Monoclinic Tl4C2Te5Se from first principles

Tl4C2Te5Se was modelled from Tl2CS3 (C2/c) by replacing 16.7% of the S by Se in an ordered pattern, then replacing S by Te.

r2SCAN: meta-GGA DFT (VASP), gave the structure
HSE06: hybrid DFT (VASP), at the r2SCAN geometry
PBEsol: plane-wave DFT (VASP), relaxed for itself

Computing times, on virtual CPUs of a shared AMD EPYC server
Method | k-points | One run
r2SCAN (VASP) | 5×5×3 | not given
r2SCAN (GPAW) | 5×5×3 | 11 min on 8 CPUs
PBEsol (VASP) | 5×5×3 | not given
GLLB-SC (GPAW) | 5×5×3 | 5.4 min on 2 CPUs
r2SCANh (VASP) | 3×3×2 | not given
HSE06 (VASP) | 3×3×2 | not given
One run is the wall time to compute the 12-atom cell from scratch, at fixed geometry with those k-points, plus any analysis of its bands, orbitals and charges, which differs between methods. Semilocal runs correct the energies, forces and stresses of HSE06 (VASP) for a coarse k-mesh, and a single run's time leaves them out.

Spin-orbit coupling is left out of the properties listed below, though the crystal holds Te and Tl. The formation energy's elemental references include diamond-cubic C. The HSE06 k-mesh is coarse, which can put its gap about 0.05 eV off.

The crystal is monoclinic, C2 (No. 5), with a = 11.764 Å, b = 7.249 Å, c = 9.973 Å, β = 114.8°. Its sites are C 2b (0, 0.930, 1/2), 2a (0, 0.059, 0); Se 2b (0, 0.675, 1/2); Te 2a (0, 0.345, 0), 4c (0.1279, 0.080, 0.677), 4c (0.1282, 0.914, 0.178); Tl 4c (0.1520, 0.305, 0.376), 4c (0.3439, 0.196, 0.131).

Property | Method and value
Band gap (eV) | r2SCAN gives 0.84, HSE06 gives 1.16, PBEsol gives 0.26
Formation energy (eV/atom) | r2SCAN gives 0.205, PBEsol gives 0.313
Volume per atom (Å³) | r2SCAN gives 32.16, PBEsol gives 28.76
Harmonic-mean electron mass (m_e) | r2SCAN gives 0.674, HSE06 gives 0.612

In r2SCAN the gap is indirect; the valence edge is mainly Te p; the conduction edge is mainly C p and Te p. HLE16 in the program VASP disagrees on the harmonic-mean electron mass, giving 1.851 m_e.

At 0 K, the machine-learned potential PET-MAD-S 1.6 finds almost no stiffness against one strain. In r2SCAN it is unstable against its elements.